Relaxed structures: VNbN2

Films of VNbN2 with (11-20) faces were cut to different thicknesses. Each has the bulk's composition, and bare surfaces. The in-plane lattice was held at the bulk's, and all atoms relaxed.

The (11-20) surface of VNbN2 (P-6m2), 4.3 Å film, relaxed in PBEsol (Quantum ESPRESSO):
12
Lattice="5.4821 0 0 0 4.9127 0 0 0 15.8366" pbc="T T F"
Nb 0 4.151 6.513
N 1.404 0.724 6.613
N 4.078 0.724 6.613
V 2.741 4.28 6.741
Nb 0 1.62 7.918
V 2.741 1.6 7.918
N 1.396 3.249 7.918
N 4.086 3.249 7.918
V 2.741 4.28 9.095
N 1.404 0.724 9.224
N 4.078 0.724 9.224
Nb 0 4.151 9.324

The (11-20) surface of VNbN2 (P-6m2), 5.7 Å film, spin-polarized, relaxed in PBEsol (Quantum ESPRESSO):
16
Lattice="5.4821 0 0 0 4.9127 0 0 0 17.2549" pbc="T T F"
Nb 0 4.171 6.503
N 1.422 0.708 6.641
N 4.06 0.708 6.641
V 2.741 4.262 6.731
Nb 0 1.629 7.877
V 2.741 1.639 7.917
N 1.423 3.266 7.883
N 4.059 3.266 7.883
V 2.741 4.095 9.338
N 1.423 0.81 9.371
N 4.059 0.81 9.371
Nb 0 4.086 9.378
V 2.741 1.806 10.523
N 1.422 3.164 10.613
N 4.06 3.164 10.613
Nb 0 1.715 10.752

The (11-20) surface of VNbN2 (P-6m2), 7.1 Å film, spin-polarized, relaxed in PBEsol (Quantum ESPRESSO):
20
Lattice="5.4821 0 0 0 4.9127 0 0 0 18.6732" pbc="T T F"
Nb 0 4.165 6.498
N 1.428 0.7 6.64
N 4.054 0.7 6.64
V 2.741 4.248 6.715
Nb 0 1.635 7.864
V 2.741 1.638 7.938
N 1.425 3.267 7.914
N 4.057 3.267 7.914
N 1.436 0.844 9.337
N 4.046 0.844 9.337
Nb 0 4.095 9.337
V 2.741 4.103 9.337
V 2.741 1.638 10.736
Nb 0 1.635 10.81
N 1.425 3.267 10.759
N 4.057 3.267 10.759
N 1.428 0.7 12.034
N 4.054 0.7 12.034
V 2.741 4.248 11.958
Nb 0 4.165 12.176

The (11-20) surface of VNbN2 (P-6m2), 8.5 Å film, spin-polarized, relaxed in PBEsol (Quantum ESPRESSO):
24
Lattice="5.4821 0 0 0 4.9127 0 0 0 20.0915" pbc="T T F"
Nb 0 4.161 6.496
N 1.428 0.699 6.636
N 4.054 0.699 6.636
V 2.741 4.245 6.721
Nb 0 1.635 7.858
V 2.741 1.63 7.933
N 1.43 3.262 7.916
N 4.052 3.262 7.916
N 1.443 0.837 9.346
N 4.039 0.837 9.346
Nb 0 4.1 9.328
V 2.741 4.11 9.36
V 2.741 1.654 10.732
N 1.443 3.293 10.746
N 4.039 3.293 10.746
Nb 0 1.643 10.764
N 1.43 0.805 12.176
N 4.052 0.805 12.176
Nb 0 4.091 12.233
V 2.741 4.087 12.159
V 2.741 1.789 13.371
N 1.428 3.155 13.455
N 4.054 3.155 13.455
Nb 0 1.705 13.596
